Relaxed structures: TaSi3C4

In TaSi3C4, one Ta atom in 4 was replaced by Sc, V or Nb. All runs used one cell of 32 atoms, in which the atoms and the lattice relaxed.

Sc substituting for Ta in TaSi3C4 (P3m1), 1 in 4, relaxed in PBE (GPAW):
{"group": "P3m1", "cell": {"a": 6.328, "c": 10.666}, "sites": [["C", "1a", 0, 0, 0.7243], ["C", "1b", "1/3", "2/3", 0.2577], ["C", "1c", "2/3", "1/3", 0.0194], ["C", "1c", "2/3", "1/3", 0.4953], ["C", "3d", 0.0005, 0.5002, 0.7325], ["C", "3d", 0.1674, 0.3347, 0.494], ["C", "3d", 0.1716, 0.3432, 0.0238], ["C", "3d", 0.3337, 0.1669, 0.257], ["Sc", "1a", 0, 0, 0.9304], ["Si", "1b", "1/3", "2/3", 0.4367], ["Si", "1c", "2/3", "1/3", 0.2004], ["Si", "1c", "2/3", "1/3", 0.6765], ["Si", "3d", 0.1661, 0.3322, 0.6746], ["Si", "3d", 0.1669, 0.3338, 0.2006], ["Si", "3d", 0.3333, 0.1667, 0.4377], ["Ta", "3d", 0.0065, 0.5033, 0.9354]]}

V substituting for Ta in TaSi3C4 (P3m1), 1 in 4, spin-polarized, relaxed in PBE (GPAW):
{"group": "P3m1", "cell": {"a": 6.281, "c": 10.607}, "sites": [["C", "1a", 0, 0, 0.737], ["C", "1b", "1/3", "2/3", 0.2553], ["C", "1c", "2/3", "1/3", 0.0208], ["C", "1c", "2/3", "1/3", 0.4946], ["C", "3d", 0.1603, 0.3206, 0.0192], ["C", "3d", 0.1665, 0.333, 0.4954], ["C", "3d", 0.3333, 0.1667, 0.2567], ["C", "3d", 0.5001, 0.0002, 0.7319], ["Si", "1b", "1/3", "2/3", 0.4375], ["Si", "1c", "2/3", "1/3", 0.1999], ["Si", "1c", "2/3", "1/3", 0.6754], ["Si", "3d", 0.1651, 0.3303, 0.6773], ["Si", "3d", 0.1659, 0.3318, 0.1986], ["Si", "3d", 0.3328, 0.1664, 0.4376], ["Ta", "3d", 0.004, 0.502, 0.9332], ["V", "1a", 0, 0, 0.938]]}

Nb substituting for Ta in TaSi3C4 (P3m1), 1 in 4, relaxed in PBE (GPAW):
{"group": "P3m1", "cell": {"a": 6.306, "c": 10.669}, "sites": [["C", "1a", 0, 0, 0.7303], ["C", "1b", "1/3", "2/3", 0.2572], ["C", "1c", "2/3", "1/3", 0.0221], ["C", "1c", "2/3", "1/3", 0.4945], ["C", "3d", 0.1663, 0.3325, 0.0223], ["C", "3d", 0.1667, 0.3334, 0.4945], ["C", "3d", 0.3334, 0.1667, 0.2572], ["C", "3d", 0.5, 0.0001, 0.7311], ["Nb", "1a", 0, 0, 0.9331], ["Si", "1b", "1/3", "2/3", 0.4375], ["Si", "1c", "2/3", "1/3", 0.2006], ["Si", "1c", "2/3", "1/3", 0.6753], ["Si", "3d", 0.1666, 0.3332, 0.2006], ["Si", "3d", 0.1667, 0.3334, 0.6753], ["Si", "3d", 0.3333, 0.1667, 0.4375], ["Ta", "3d", 0.0008, 0.5004, 0.9339]]}
